Tetragonal Sr4Ti2NbSnO12 from first principles

Sr4Ti2NbSnO12 was derived from Sr2TiSnO6 (P4/mmm; itself made from SrTiO3 by substitution) by replacing 50% of the Sn by Nb in an ordered pattern.

PBE: plane-wave DFT (VASP), gave the structure
MACE-MPA-0: machine-learned potential, relaxed for itself

Computing times, on virtual CPUs of a shared server
Method | k-points | One run
PBE (VASP) | 6×6×6 | 4.2 min on 12 CPUs
MACE-MPA-0 | n/a | under 1 s on 1 CPU
One run is the wall time to compute the 20-atom cell from scratch, at fixed geometry with those k-points, plus any analysis of its bands, orbitals and charges, which differs between methods.

The density of states is a broadened average over interpolated bands, and can be 20% or more from the value at the Fermi level itself. The orbitals' densities at the program's own Fermi level add up to more than the PBE density of states. Two such values in three are over 10% too low, and some by half. PBE often misses the gap of magnetic compounds like this one. The spins were started parallel, and another order may lie lower.

data_Sr4Ti2NbSnO12
_symmetry_space_group_name_H-M 'I4/mmm'
_symmetry_Int_Tables_number 139
_cell_length_a 8.031
_cell_length_b 8.031
_cell_length_c 8.059
_cell_angle_alpha 90
_cell_angle_beta 90
_cell_angle_gamma 90
loop_
_atom_site_label
_atom_site_fract_x
_atom_site_fract_y
_atom_site_fract_z
O1 0 0.2494 0.5
O2 0 0.2547 0
O3 0 0.5 0.25
O4 0 0 0.2536
Ti1 0 0.5 0
Sr1 0.25 0.25 0.25
Nb1 0 0 0.5
Sn1 0 0 0

At 0 K, MACE-MPA-0 finds it unstable, with imaginary vibration at the zone centre (down to 192i cm⁻¹). Its PBE energy of mixing from Sr2TiSnO6 and Sr2TiNbO6 in the P4/mmm structure is +14 meV/atom.

Method | Formation energy (eV/atom) | Spin moment per atom (μB) | Volume per atom (Å³) | Density of states within 0.4 eV of E_F (states/eV per atom)
PBE | −2.831 | 0.03 | 12.99 | 0.21
MACE-MPA-0 | −2.975 | n/a | 13.00 | n/a

It has no band gap in PBE, and the states at the Fermi level are mainly Ti d and Nb d.